Relaxed structures: In3GaO6

In In3GaO6, every Ga atom was replaced by Al or Sc. Each began in the structure of In3GaO6, and the atoms and the lattice relaxed within its symmetry.

In3AlO6 (R3), relaxed in PBE (VASP):
{"group": "R3", "cell": {"a": 5.392, "c": 14.262}, "sites": [["Al", "3a", 0, 0, 0.651], ["In", "3a", 0, 0, 0.1426], ["In", "3a", 0, 0, 0.3582], ["In", "3a", 0, 0, 0.8645], ["O", "9b", 0.0122, 0.7256, 0.7431], ["O", "9b", 0.0416, 0.3357, 0.2515]]}

In3ScO6 (R3), held on the lattice of In3GaO6, relaxed in PBE (VASP):
{"group": "R3", "cell": {"a": 5.455, "c": 14.448}, "sites": [["In", "3a", 0, 0, 0.1433], ["In", "3a", 0, 0, 0.3584], ["In", "3a", 0, 0, 0.8593], ["O", "9b", 0.0045, 0.7099, 0.7481], ["O", "9b", 0.0128, 0.3085, 0.25], ["Sc", "3a", 0, 0, 0.6446]]}
